Relaxed structures: Cu2ZnGeS4

A uniaxial stress strained Cu2ZnGeS4 along [001]. Positive strain is tensile. The atoms and the rest of the lattice relaxed, so that the only stress is the imposed one.

Cu2ZnGeS4 (I-42m), relaxed in N12 (VASP):
{"group": "I-42m", "cell": {"a": 5.248, "c": 10.586}, "sites": [["Cu", "4d", 0, 0.5, 0.25], ["Ge", "2b", 0, 0, 0.5], ["S", "8i", 0.2414, 0.2414, 0.626], ["Zn", "2a", 0, 0, 0]]}

Cu2ZnGeS4 (I-42m), relaxed in vdW-DF-C09 (SIESTA):
{"group": "I-42m", "cell": {"a": 5.297, "c": 10.654}, "sites": [["Cu", "4d", 0, 0.5, 0.25], ["Ge", "2b", 0, 0, 0.5], ["S", "8i", 0.2447, 0.2447, 0.6293], ["Zn", "2a", 0, 0, 0]]}

Cu2ZnGeS4 (I-42m), +1% uniaxial strain along [001], relaxed in HSE06 (VASP):
{"group": "I-42m", "cell": {"a": 5.275, "c": 10.817}, "sites": [["Cu", "4d", 0, 0.5, 0.25], ["Ge", "2b", 0, 0, 0.5], ["S", "8i", 0.2398, 0.2398, 0.6243], ["Zn", "2a", 0, 0, 0]]}

Cu2ZnGeS4 (I-42m), +1% uniaxial strain along [001], relaxed in PBEsol (GPAW):
{"group": "I-42m", "cell": {"a": 5.245, "c": 10.671}, "sites": [["Cu", "4d", 0, 0.5, 0.25], ["Ge", "2b", 0, 0, 0.5], ["S", "8i", 0.2444, 0.2444, 0.6281], ["Zn", "2a", 0, 0, 0]]}

Cu2ZnGeS4 (I-42m), +1% uniaxial strain along [001], relaxed in r2SCAN (VASP):
{"group": "I-42m", "cell": {"a": 5.26, "c": 10.732}, "sites": [["Cu", "4d", 0, 0.5, 0.25], ["Ge", "2b", 0, 0, 0.5], ["S", "8i", 0.2422, 0.2422, 0.6266], ["Zn", "2a", 0, 0, 0]]}

Cu2ZnGeS4 (I-42m), +2% uniaxial strain along [001], relaxed in HSE06 (VASP):
{"group": "I-42m", "cell": {"a": 5.252, "c": 10.924}, "sites": [["Cu", "4d", 0, 0.5, 0.25], ["Ge", "2b", 0, 0, 0.5], ["S", "8i", 0.2399, 0.2399, 0.624], ["Zn", "2a", 0, 0, 0]]}

Cu2ZnGeS4 (I-42m), +2% uniaxial strain along [001], relaxed in PBEsol (GPAW):
{"group": "I-42m", "cell": {"a": 5.225, "c": 10.776}, "sites": [["Cu", "4d", 0, 0.5, 0.25], ["Ge", "2b", 0, 0, 0.5], ["S", "8i", 0.2445, 0.2445, 0.6278], ["Zn", "2a", 0, 0, 0]]}

Cu2ZnGeS4 (I-42m), +2% uniaxial strain along [001], relaxed in r2SCAN (VASP):
{"group": "I-42m", "cell": {"a": 5.241, "c": 10.838}, "sites": [["Cu", "4d", 0, 0.5, 0.25], ["Ge", "2b", 0, 0, 0.5], ["S", "8i", 0.2423, 0.2423, 0.6263], ["Zn", "2a", 0, 0, 0]]}

Cu2ZnGeS4 (I-42m), +3% uniaxial strain along [001], relaxed in HSE06 (VASP):
{"group": "I-42m", "cell": {"a": 5.238, "c": 11.031}, "sites": [["Cu", "4d", 0, 0.5, 0.25], ["Ge", "2b", 0, 0, 0.5], ["S", "8i", 0.2399, 0.2399, 0.6236], ["Zn", "2a", 0, 0, 0]]}

Cu2ZnGeS4 (I-42m), +3% uniaxial strain along [001], relaxed in PBEsol (GPAW):
{"group": "I-42m", "cell": {"a": 5.206, "c": 10.882}, "sites": [["Cu", "4d", 0, 0.5, 0.25], ["Ge", "2b", 0, 0, 0.5], ["S", "8i", 0.2446, 0.2446, 0.6275], ["Zn", "2a", 0, 0, 0]]}

Cu2ZnGeS4 (I-42m), +3% uniaxial strain along [001], relaxed in r2SCAN (VASP):
{"group": "I-42m", "cell": {"a": 5.223, "c": 10.944}, "sites": [["Cu", "4d", 0, 0.5, 0.25], ["Ge", "2b", 0, 0, 0.5], ["S", "8i", 0.2424, 0.2424, 0.6261], ["Zn", "2a", 0, 0, 0]]}

Cu2ZnGeS4 (I-42m), +3% uniaxial strain along [001], relaxed in N12 (VASP):
{"group": "I-42m", "cell": {"a": 5.192, "c": 10.902}, "sites": [["Cu", "4d", 0, 0.5, 0.25], ["Ge", "2b", 0, 0, 0.5], ["S", "8i", 0.2417, 0.2417, 0.6252], ["Zn", "2a", 0, 0, 0]]}

Cu2ZnGeS4 (I-42m), +3% uniaxial strain along [001], relaxed in vdW-DF-C09 (SIESTA):
{"group": "I-42m", "cell": {"a": 5.238, "c": 10.974}, "sites": [["Cu", "4d", 0, 0.5, 0.25], ["Ge", "2b", 0, 0, 0.5], ["S", "8i", 0.2451, 0.2451, 0.6285], ["Zn", "2a", 0, 0, 0]]}

Cu2ZnGeS4 (I-42m), +3% uniaxial strain along [001], other dimensions held, relaxed in HSE06 (VASP):
{"group": "I-42m", "cell": {"a": 5.295, "c": 11.031}, "sites": [["Cu", "4d", 0, 0.5, 0.25], ["Ge", "2b", 0, 0, 0.5], ["S", "8i", 0.2393, 0.2393, 0.6234], ["Zn", "2a", 0, 0, 0]]}

Cu2ZnGeS4 (I-42m), +3% uniaxial strain along [001], other dimensions held, relaxed in PBEsol (GPAW):
{"group": "I-42m", "cell": {"a": 5.265, "c": 10.882}, "sites": [["Cu", "4d", 0, 0.5, 0.25], ["Ge", "2b", 0, 0, 0.5], ["S", "8i", 0.244, 0.244, 0.6276], ["Zn", "2a", 0, 0, 0]]}

Cu2ZnGeS4 (I-42m), +3% uniaxial strain along [001], other dimensions held, relaxed in r2SCAN (VASP):
{"group": "I-42m", "cell": {"a": 5.279, "c": 10.944}, "sites": [["Cu", "4d", 0, 0.5, 0.25], ["Ge", "2b", 0, 0, 0.5], ["S", "8i", 0.2419, 0.2419, 0.626], ["Zn", "2a", 0, 0, 0]]}
